Relaxed structures from a DFT study of GaAs (F-43m) with Ge on 3.7% of the As sites (8.1×10²⁰ cm⁻³); periodic array of neutral dopants, at the undoped r2SCAN lattice

They can include metastable forms, forms that only their symmetry keeps from distorting, and reference structures, such as a clean host or a free molecule. Many lattices were held, and may come from another functional.

A doped cell (Ga27GeAs26), relaxed in r2SCAN on the undoped crystal's lattice:
{"group": "F-43m", "cell": {"a": 17.004}, "sites": [["As", "16e", 0.0833, 0.0833, 0.0833], ["As", "16e", 0.0834, 0.0834, 0.4166], ["As", "24g", 0.0831, 0.25, 0.25], ["As", "48h", 0.0834, 0.0834, 0.7505], ["Ga", "4b", 0, 0, 0.5], ["Ga", "16e", 0.1667, 0.1667, 0.1667], ["Ga", "16e", 0.1681, 0.1681, 0.8319], ["Ga", "24f", 0, 0, 0.167], ["Ga", "48h", 0.0005, 0.1666, 0.6666], ["Ge", "4d", 0.25, 0.25, 0.75]]}
